Monoclinic Hf3Zr2CrN6 from first principles

The starting structure is that of HfN (Fm-3m), with 1/3 of the Hf replaced by Zr and 1/6 of the Hf replaced by Cr in one ordered arrangement. Under PBEsol, the cell relaxed in another spin state than its last run found. The relaxed state has a net moment of 1.9 μB per cell, against 0.0, and lies 0.327 eV per cell lower. The last PBEsol run on this cell left a force of 0.70 eV/Å and a stress of 2.2 GPa, so it isn't at rest in the electronic state that this run found. That state may be a false one, with values that are far off.

Method
PBEsol: plane-wave DFT (VASP), gave the structure
PET-OMat-S: machine-learned potential, relaxed for itself
r2SCAN: meta-GGA DFT (VASP), at the PBEsol geometry

Computing times, on virtual CPUs of a shared Intel Xeon server
Method | k-points | One run
PBEsol (VASP) | 6×11×4 | 3.9 min on 12 CPUs
r2SCAN (VASP) | 6×11×4 | 8 min on 6 CPUs
PET-OMat-S | n/a | under 1 s on 1 CPU
One run is the wall time to compute the 12-atom cell from scratch, at fixed geometry with those k-points, plus any analysis of its bands, orbitals and charges, which differs between methods.

The density of states is a broadened average over interpolated bands, and can be 20% or more from the value at the Fermi level itself. The spins were started parallel, and another order may lie lower.

Structure
The crystal is monoclinic, P2/m (No. 10), with a = 5.444 Å, b = 3.158 Å, c = 7.705 Å, β = 90.3°. Its sites are N 1g (1/2, 0, 1/2), 1f (0, 1/2, 1/2), 2m (0.155, 0, 0.153), 2n (0.677, 1/2, 0.159); Cr 1b (0, 1/2, 0); Zr 2n (0.331, 1/2, 0.333); Hf 2m (0.166, 0, 0.672), 1d (1/2, 0, 0).

Stability
At 0 K, PET-OMat-S finds no imaginary vibration in a supercell of 24 atoms.

Properties
Property | PBEsol | PET-OMat-S | r2SCAN
Formation energy (eV/atom) | −1.685 | −1.562 | n/a
Spin moment per atom (μB) | 0.00 | n/a | 0.18
Volume per atom (Å³) | 11.04 | 11.38 | n/a
Bulk modulus (GPa) | n/a | 247 | n/a
Density of states within 0.4 eV of E_F (states/eV per atom) | 0.48 | n/a | 0.30

It has no band gap in PBEsol. In Quantum ESPRESSO, PBEsol converged to another spin state.